Relaxed structures: AgCuNiSn

In AgCuNiSn, one Sn atom in 8 was replaced by Al, Sb or Bi. All runs used one cell of 32 atoms, in which the atoms and the lattice relaxed.

AgCuNiSn (F-43m), relaxed in PBEsol (VASP):
{"group": "F-43m", "cell": {"a": 6.165}, "sites": [["Ag", "4b", 0, 0, 0.5], ["Cu", "4d", 0.25, 0.25, 0.75], ["Ni", "4c", 0.25, 0.25, 0.25], ["Sn", "4a", 0, 0, 0]]}

Al substituting for Sn in AgCuNiSn (F-43m), 1 in 8, relaxed in PBEsol (VASP):
{"group": "F-43m", "cell": {"a": 12.271}, "sites": [["Ag", "4c", 0.25, 0.25, 0.25], ["Ag", "4d", 0.25, 0.25, 0.75], ["Ag", "24f", 0, 0, 0.2487], ["Al", "4a", 0, 0, 0], ["Cu", "16e", 0.1201, 0.1201, 0.1201], ["Cu", "16e", 0.1248, 0.1248, 0.6248], ["Ni", "16e", 0.1219, 0.1219, 0.8781], ["Ni", "16e", 0.1244, 0.1244, 0.3756], ["Sn", "4b", 0, 0, 0.5], ["Sn", "24g", 0.0009, 0.25, 0.25]]}

Sb substituting for Sn in AgCuNiSn (F-43m), 1 in 8, relaxed in PBEsol (VASP):
{"group": "F-43m", "cell": {"a": 12.339}, "sites": [["Ag", "4c", 0.25, 0.25, 0.25], ["Ag", "4d", 0.25, 0.25, 0.75], ["Ag", "24f", 0, 0, 0.252], ["Cu", "16e", 0.1252, 0.1252, 0.1252], ["Cu", "16e", 0.1252, 0.1252, 0.6252], ["Ni", "16e", 0.1235, 0.1235, 0.8765], ["Ni", "16e", 0.1254, 0.1254, 0.3746], ["Sb", "4a", 0, 0, 0], ["Sn", "4b", 0, 0, 0.5], ["Sn", "24g", 0.0004, 0.25, 0.75]]}

Bi substituting for Sn in AgCuNiSn (F-43m), 1 in 8, relaxed in PBEsol (VASP):
{"group": "F-43m", "cell": {"a": 12.378}, "sites": [["Ag", "4c", 0.25, 0.25, 0.25], ["Ag", "4d", 0.25, 0.25, 0.75], ["Ag", "24f", 0, 0, 0.2514], ["Bi", "4a", 0, 0, 0], ["Cu", "16e", 0.1253, 0.1253, 0.6253], ["Cu", "16e", 0.1283, 0.1283, 0.1283], ["Ni", "16e", 0.1252, 0.1252, 0.3748], ["Ni", "16e", 0.1278, 0.1278, 0.8722], ["Sn", "4b", 0, 0, 0.5], ["Sn", "24g", 0.0003, 0.25, 0.75]]}
